Relaxed structures: Ba2RuO4

A uniaxial stress strained Ba2RuO4 along [100]. Positive strain is tensile. Indices refer to the conventional cell of the ordered crystal (I4/mmm). The atoms and the rest of the lattice relaxed, so that the only stress is the imposed one.

Ba2RuO4 (I4/mmm), relaxed in PBEsol (Quantum ESPRESSO):
{"group": "I4/mmm", "cell": {"a": 3.942, "c": 13.372}, "sites": [["Ba", "4e", 0, 0, 0.3542], ["O", "4c", 0, 0.5, 0], ["O", "4e", 0, 0, 0.154], ["Ru", "2a", 0, 0, 0]]}

Ba2RuO4 (I4/mmm), -2% uniaxial strain along [100], relaxed in PBEsol (Quantum ESPRESSO):
{"group": "Immm", "cell": {"a": 3.863, "b": 3.995, "c": 13.406}, "sites": [["Ba", "4i", 0, 0, 0.3539], ["O", "2b", 0, 0.5, 0.5], ["O", "2d", 0, 0.5, 0], ["O", "4i", 0, 0, 0.1539], ["Ru", "2a", 0, 0, 0]]}

Ba2RuO4 (I4/mmm), -2% uniaxial strain along [100], relaxed in PBE (CP2K):
{"group": "Immm", "cell": {"a": 3.94, "b": 4.072, "c": 13.738}, "sites": [["Ba", "4i", 0, 0, 0.3546], ["O", "2b", 0, 0.5, 0.5], ["O", "2d", 0, 0.5, 0], ["O", "4i", 0, 0, 0.1531], ["Ru", "2a", 0, 0, 0]]}

Ba2RuO4 (I4/mmm), -1% uniaxial strain along [100], relaxed in PBEsol (Quantum ESPRESSO):
{"group": "Immm", "cell": {"a": 3.903, "b": 3.969, "c": 13.387}, "sites": [["Ba", "4i", 0, 0, 0.3541], ["O", "2b", 0, 0.5, 0.5], ["O", "2d", 0, 0.5, 0], ["O", "4i", 0, 0, 0.154], ["Ru", "2a", 0, 0, 0]]}

Ba2RuO4 (I4/mmm), -1% uniaxial strain along [100], relaxed in PBE (CP2K):
{"group": "Immm", "cell": {"a": 3.98, "b": 4.047, "c": 13.717}, "sites": [["Ba", "4i", 0, 0, 0.3547], ["O", "2b", 0, 0.5, 0.5], ["O", "2d", 0, 0.5, 0], ["O", "4i", 0, 0, 0.1531], ["Ru", "2a", 0, 0, 0]]}

Ba2RuO4 (I4/mmm), +1% uniaxial strain along [100], relaxed in PBEsol (Quantum ESPRESSO):
{"group": "Immm", "cell": {"a": 3.916, "b": 3.981, "c": 13.357}, "sites": [["Ba", "4i", 0, 0, 0.3542], ["O", "2b", 0, 0.5, 0.5], ["O", "2d", 0, 0.5, 0], ["O", "4i", 0, 0, 0.1541], ["Ru", "2a", 0, 0, 0]]}

Ba2RuO4 (I4/mmm), +1% uniaxial strain along [100], relaxed in PBE (CP2K):
{"group": "Immm", "cell": {"a": 3.995, "b": 4.061, "c": 13.681}, "sites": [["Ba", "4i", 0, 0, 0.3548], ["O", "2b", 0, 0.5, 0.5], ["O", "2d", 0, 0.5, 0], ["O", "4i", 0, 0, 0.1532], ["Ru", "2a", 0, 0, 0]]}

Ba2RuO4 (I4/mmm), +2% uniaxial strain along [100], relaxed in PBEsol (Quantum ESPRESSO):
{"group": "Immm", "cell": {"a": 3.893, "b": 4.021, "c": 13.34}, "sites": [["Ba", "4i", 0, 0, 0.3543], ["O", "2b", 0, 0.5, 0.5], ["O", "2d", 0, 0.5, 0], ["O", "4i", 0, 0, 0.1541], ["Ru", "2a", 0, 0, 0]]}

Ba2RuO4 (I4/mmm), +2% uniaxial strain along [100], relaxed in PBE (CP2K):
{"group": "Immm", "cell": {"a": 3.974, "b": 4.101, "c": 13.66}, "sites": [["Ba", "4i", 0, 0, 0.3549], ["O", "2b", 0, 0.5, 0.5], ["O", "2d", 0, 0.5, 0], ["O", "4i", 0, 0, 0.1532], ["Ru", "2a", 0, 0, 0]]}

Ba2RuO4 (I4/mmm), +2% uniaxial strain along [100], other dimensions held, relaxed in PBEsol (Quantum ESPRESSO):
{"group": "Immm", "cell": {"a": 3.942, "b": 4.021, "c": 13.372}, "sites": [["Ba", "4i", 0, 0, 0.3548], ["O", "2b", 0, 0.5, 0.5], ["O", "2d", 0, 0.5, 0], ["O", "4i", 0, 0, 0.1537], ["Ru", "2a", 0, 0, 0]]}

Ba2RuO4 (I4/mmm), +2% uniaxial strain along [100], other dimensions held, relaxed in PBE (CP2K):
{"group": "Immm", "cell": {"a": 4.02, "b": 4.101, "c": 13.699}, "sites": [["Ba", "4i", 0, 0, 0.3555], ["O", "2b", 0, 0.5, 0.5], ["O", "2d", 0, 0.5, 0], ["O", "4i", 0, 0, 0.1528], ["Ru", "2a", 0, 0, 0]]}
